Computed properties of ZrAgZn (P-62m)

This crystal was modelled from ZrPtAl (P-62m) by replacing Pt by Ag, then replacing Al by Zn.

Our DFT code relaxed the cell in r2SCAN, with our DFT code's soft PAW datasets, plane waves to 500 eV, Gaussian smearing of 0.1 eV. A copy was also relaxed with PBEsol (our DFT code), the machine-learned potential PET-MAD-S 1.6 and N12 (VASP).

Computing times, on virtual CPUs of a shared AMD EPYC server
Method | k-points | One run
r2SCAN (our DFT code) | 5×5×7 | 46 s on 1 CPU
PBEsol (our DFT code) | 5×5×7 | 20 s on 1 CPU
N12 (VASP) | 5×5×7 | not given
r2SCAN (our DFT code, second run) | 5×5×7 | 28 s on 1 CPU
PET-MAD-S 1.6 | n/a | under 1 s on 1 CPU
One run is the wall time to compute the 9-atom cell from scratch, at fixed geometry with those k-points, plus any analysis of its bands, orbitals and charges, which differs between methods.

N12 is a nonseparable gradient functional of the Minnesota family, fitted to molecules and solids. The density of states is a broadened average over interpolated bands, and can be 20% or more from the value at the Fermi level itself.

data_ZrAgZn
_symmetry_space_group_name_H-M 'P-62m'
_symmetry_Int_Tables_number 189
_cell_length_a 6.674
_cell_length_b 6.674
_cell_length_c 4.259
_cell_angle_alpha 90
_cell_angle_beta 90
_cell_angle_gamma 120
loop_
_atom_site_label
_atom_site_fract_x
_atom_site_fract_y
_atom_site_fract_z
Zn1 0 0.236 0.5
Zr1 0 0.5751 0
Ag1 0 0 0
Ag2 0.3333 0.6667 0.5

At 0 K, PBEsol finds no imaginary vibration at the zone centre.

Property | Method and value
Formation energy (eV/atom) | r2SCAN gives −0.104, PBEsol gives −0.125, PET-MAD-S 1.6 gives −0.144, N12 gives −0.072
Volume per atom (Å³) | r2SCAN gives 18.25, PBEsol gives 17.79, PET-MAD-S 1.6 gives 18.22, N12 gives 18.07
Bulk modulus (GPa) | r2SCAN gives 116, PBEsol gives 121, PET-MAD-S 1.6 gives 109
Density of states at E_F (states/eV per atom) | r2SCAN gives 0.76, PBEsol gives 0.81, N12 gives 0.83
Shear modulus (GPa) | r2SCAN gives 31, PBEsol gives 31, PET-MAD-S 1.6 gives 34
Debye temperature from elasticity (K) | r2SCAN gives 252, PBEsol gives 252, PET-MAD-S 1.6 gives 261

It has no band gap in r2SCAN.